Relaxed structures: Si

Hydrostatic pressure was applied to Si. The atoms and the lattice relaxed at each pressure.

Si (C2/m), relaxed in r2SCAN (VASP):
{"group": "C2/m", "cell": {"a": 13.831, "b": 3.846, "c": 6.332, "beta": 96.79}, "sites": [["Si", "4i", 0.0556, 0, 0.3742], ["Si", "4i", 0.059, 0.5, 0.1535], ["Si", "4i", 0.2128, 0, 0.5573], ["Si", "4i", 0.2271, 0.5, 0.0855]]}

Si (C2/m), at 0.5 GPa, relaxed in r2SCAN (VASP):
{"group": "C2/m", "cell": {"a": 13.8, "b": 3.839, "c": 6.323, "beta": 96.77}, "sites": [["Si", "4i", 0.0555, 0, 0.374], ["Si", "4i", 0.0589, 0.5, 0.1534], ["Si", "4i", 0.2127, 0, 0.5574], ["Si", "4i", 0.2271, 0.5, 0.0855]]}

Si (C2/m), at 0.5 GPa, relaxed in PBEsol (VASP):
{"group": "C2/m", "cell": {"a": 13.772, "b": 3.836, "c": 6.317, "beta": 96.73}, "sites": [["Si", "4i", 0.0552, 0, 0.373], ["Si", "4i", 0.059, 0.5, 0.1533], ["Si", "4i", 0.2124, 0, 0.5569], ["Si", "4i", 0.2271, 0.5, 0.0857]]}

Si (C2/m), at 1 GPa, relaxed in r2SCAN (VASP):
{"group": "C2/m", "cell": {"a": 13.77, "b": 3.832, "c": 6.313, "beta": 96.75}, "sites": [["Si", "4i", 0.0554, 0, 0.3738], ["Si", "4i", 0.0589, 0.5, 0.1534], ["Si", "4i", 0.2126, 0, 0.5574], ["Si", "4i", 0.2271, 0.5, 0.0855]]}

Si (C2/m), at 1 GPa, relaxed in PBEsol (VASP):
{"group": "C2/m", "cell": {"a": 13.739, "b": 3.828, "c": 6.307, "beta": 96.71}, "sites": [["Si", "4i", 0.055, 0, 0.3728], ["Si", "4i", 0.0589, 0.5, 0.1532], ["Si", "4i", 0.2123, 0, 0.5569], ["Si", "4i", 0.2271, 0.5, 0.0858]]}

Si (C2/m), at 2 GPa, relaxed in r2SCAN (VASP):
{"group": "C2/m", "cell": {"a": 13.71, "b": 3.819, "c": 6.295, "beta": 96.72}, "sites": [["Si", "4i", 0.0552, 0, 0.3734], ["Si", "4i", 0.0587, 0.5, 0.1532], ["Si", "4i", 0.2125, 0, 0.5574], ["Si", "4i", 0.2271, 0.5, 0.0855]]}

Si (C2/m), at 2 GPa, relaxed in PBEsol (VASP):
{"group": "C2/m", "cell": {"a": 13.676, "b": 3.815, "c": 6.289, "beta": 96.67}, "sites": [["Si", "4i", 0.0547, 0, 0.3723], ["Si", "4i", 0.0588, 0.5, 0.153], ["Si", "4i", 0.2121, 0, 0.5569], ["Si", "4i", 0.2272, 0.5, 0.0858]]}
